Crystal record: CuAgAl2Te4 (Ama2)

This crystal was derived from CuAlTe2 (I-42d) by replacing 50% of the Cu by Ag in an ordered pattern, then rearranging the Al and Ag atoms into a pattern of space group Ama2.

We optimised the atoms and lattice with plane-wave r2SCAN in VASP, keeping the symmetry. We then ran the hybrid HSE06 (VASP) on the result. For comparison we relaxed it with PBEsol (VASP).

Computing times, on virtual CPUs of a shared Intel Xeon server
Method | k-points | One run
r2SCAN (VASP) | 4×4×3 | not given
r2SCAN (GPAW) | 4×4×3 | 6.8 min on 8 CPUs
PBEsol (VASP) | 4×4×3 | not given
MS2 (GPAW) | 4×4×3 | 13 min on 2 CPUs
HSE06 (VASP) | 2×2×2 | not given
sX-LDA (VASP) | 2×2×2 | not given
One run is the wall time to compute the 16-atom cell from scratch, at fixed geometry with those k-points, plus any analysis of its bands, orbitals and charges, which differs between methods.

Spin-orbit coupling is left out of the properties listed below, though the crystal holds Te.

The crystal is orthorhombic (Ama2). Its primitive cell in POSCAR format:
CuAgAl2Te4
1.0
-3.0811 3.0811 -6.1641
3.0811 -3.0811 -6.1641
-6.1637 -6.1637 0
Al Ag Cu Te
4 2 2 8
Direct
0.4918 0.9918 0.75
0.4767 0.5238 0
0.0238 0.9767 0.5
0.4918 0.9918 0.25
0.0036 0.5036 0.25
0.0036 0.5036 0.75
0.0098 0.9953 0
0.4953 0.5098 0.5
0.6191 0.6221 0.7475
0.1221 0.1191 0.2475
0.1223 0.6402 0
0.6291 0.1297 0.5
0.1221 0.1191 0.7525
0.6191 0.6221 0.2525
0.1402 0.6223 0.5
0.6297 0.1291 0

Al has 4 Te at 2.52 to 2.81 Å; Cu has 4 Te at 2.53 to 2.71 Å; Ag has 4 Te at 2.69 to 2.74 Å.

Property | r2SCAN | HSE06 | PBEsol
Band gap (eV) | 0.00 | 0.28 | 0.00
Formation energy (eV/atom) | −0.362 | n/a | −0.232
Volume per atom (Å³) | 29.27 | n/a | 28.63

It has no band gap in r2SCAN.

At 0 K, the machine-learned potential PET-MAD-S 1.6 finds no imaginary vibration at the zone centre. In r2SCAN another ordering, of space group C2, lies 66 meV/atom lower.